Relaxed structures: Sr2HfZrN4

Films of Sr2HfZrN4 with (010) faces were cut to different thicknesses. Each has the bulk's composition, and bare surfaces. Indices refer to the conventional cell of the ordered crystal (C2/m). On the hexagonal axes of the simpler crystal in which Zr and Hf aren't told apart, (010) is of the type {11-20}. The in-plane lattice was held at the bulk's, and all atoms relaxed.

The (010) surface of Sr2HfZrN4 (C2/m), 5.0 Å film, relaxed in PBEsol (VASP):
24
Lattice="5.7747 0 0 -1.9247 11.7391 0 0 0 16.334" pbc="T T F"
Sr 3.927 2.956 6.26
Sr -0.077 8.783 6.26
N 1.753 1.099 6.58
N 0.143 4.753 6.603
N 3.707 6.986 6.603
N 2.097 10.64 6.58
Hf 0 0 6.729
Zr 1.925 5.87 6.699
Zr 2.887 0 8.167
N 4.838 1.224 8.167
Sr 1.004 2.928 8.167
N 2.9 4.656 8.167
Hf -0.962 5.87 8.167
N 0.95 7.083 8.167
Sr 2.846 8.811 8.167
N -0.988 10.515 8.167
Hf 0 0 9.605
Zr 1.925 5.87 9.635
N 0.143 4.753 9.731
N 3.707 6.986 9.731
N 1.753 1.099 9.754
N 2.097 10.64 9.754
Sr 3.927 2.956 10.074
Sr -0.077 8.783 10.074

The (010) surface of Sr2HfZrN4 (C2/m), 6.7 Å film, relaxed in PBEsol (VASP):
32
Lattice="5.7747 0 0 -1.9247 11.7391 0 0 0 18.001" pbc="T T F"
Sr 3.897 2.951 6.232
Sr -0.047 8.789 6.232
N 1.757 1.142 6.6
N 0.132 4.702 6.615
N 3.718 7.037 6.615
N 2.092 10.598 6.6
Hf 0 0 6.831
Zr 1.925 5.87 6.786
Zr 2.887 0 7.882
Hf -0.962 5.87 7.896
N 2.964 4.615 8.016
N 0.886 7.124 8.016
N 4.771 1.244 8.065
Sr 0.973 2.938 8.147
Sr 2.877 8.801 8.147
N -0.921 10.495 8.065
Sr 3.839 2.931 9.854
N 0.041 4.625 9.936
N 3.809 7.114 9.936
Sr 0.011 8.808 9.854
N 1.849 1.255 9.985
N 2.001 10.485 9.985
Hf 0 0 10.105
Zr 1.925 5.87 10.119
Zr 2.887 0 11.215
Hf -0.962 5.87 11.17
N 4.68 1.167 11.386
N 3.055 4.728 11.401
N 0.795 7.011 11.401
N -0.83 10.572 11.386
Sr 0.915 2.919 11.769
Sr 2.935 8.82 11.769

The (010) surface of Sr2HfZrN4 (C2/m), 8.3 Å film, relaxed in PBEsol (VASP):
40
Lattice="5.7747 0 0 -1.9247 11.7391 0 0 0 19.668" pbc="T T F"
Sr 3.916 2.958 6.216
Sr -0.066 8.781 6.216
N 1.751 1.114 6.597
N 0.134 4.735 6.622
N 3.716 7.004 6.622
N 2.099 10.625 6.597
Hf 0 0 6.799
Zr 1.925 5.87 6.756
Zr 2.887 0 8.069
Sr 0.984 2.93 8.1
N 2.896 4.663 8.133
Hf -0.962 5.87 8.089
N 0.954 7.076 8.133
Sr 2.866 8.809 8.1
N 4.837 1.207 8.162
N -0.987 10.532 8.162
Hf 0 0 9.834
N 1.906 1.16 9.834
Sr 3.864 2.928 9.834
N 0.006 4.728 9.834
Zr 1.925 5.87 9.834
N 3.844 7.011 9.834
Sr -0.014 8.811 9.834
N 1.944 10.579 9.834
N 4.837 1.207 11.506
N 2.896 4.663 11.535
N 0.954 7.076 11.535
N -0.987 10.532 11.506
Zr 2.887 0 11.599
Sr 0.984 2.93 11.568
Hf -0.962 5.87 11.579
Sr 2.866 8.809 11.568
Hf 0 0 12.869
Zr 1.925 5.87 12.912
N 0.134 4.735 13.046
N 3.716 7.004 13.046
N 1.751 1.114 13.071
N 2.099 10.625 13.071
Sr 3.916 2.958 13.452
Sr -0.066 8.781 13.452
